Crystal record: Ni4AlSi (P-6m2)

This crystal was derived from Ni4InSi (P-6m2; itself made from Ni2In by substitution) by replacing In by Al.

How was it computed?
PBE: plane-wave DFT (Quantum ESPRESSO), gave the structure
SevenNet-l3i5: machine-learned potential, relaxed for itself
PBEsol: plane-wave DFT (VASP), relaxed for itself

Computing times, on virtual CPUs of a shared server
Method | k-points | One run
PBE (Quantum ESPRESSO) | 10×10×7 | 83 s on 4 CPUs
PBEsol (VASP) | 10×10×7 | not given
revTPSS (VASP) | 10×10×7 | not given
SevenNet-l3i5 | n/a | under 1 s on 1 CPU
One run is the wall time to compute the 6-atom cell from scratch, at fixed geometry with those k-points, plus any analysis of its bands, orbitals and charges, which differs between methods.

A machine-learned potential finds that this structure, once disturbed, distorts and gains at least 45 meV per atom. The density of states is a broadened average over interpolated bands, and can be 20% or more from the value at the Fermi level itself. The properties listed below are for a state with no moment on Ni.

Where are the atoms?
The crystal is hexagonal (P-6m2). Its primitive cell in extended XYZ format, in Å:
6
Lattice="3.9731 0 0 -1.9865 3.4408 0 0 0 4.974" pbc="T T T"
Si 0 2.294 2.487
Ni 0 0 1.257
Ni 0 0 3.717
Ni 1.987 1.147 2.487
Ni 0 2.294 0
Al 1.987 1.147 0

What does the calculation predict?
Property | Method and value
Formation energy (eV/atom) | PBE gives −0.478, SevenNet-l3i5 gives −0.527, PBEsol gives −0.546
Volume per atom (Å³) | PBE gives 11.33, SevenNet-l3i5 gives 11.23, PBEsol gives 10.92
Bulk modulus (GPa) | SevenNet-l3i5 gives 194
Density of states at E_F (states/eV per atom) | PBE gives 0.55, PBEsol gives 0.52

It has no band gap in PBE, and the states at the Fermi level are mainly Ni d.

What is known of its stability?
At 0 K, SevenNet-l3i5 finds it unstable, with imaginary vibration in a supercell of 48 atoms (down to 64i cm⁻¹).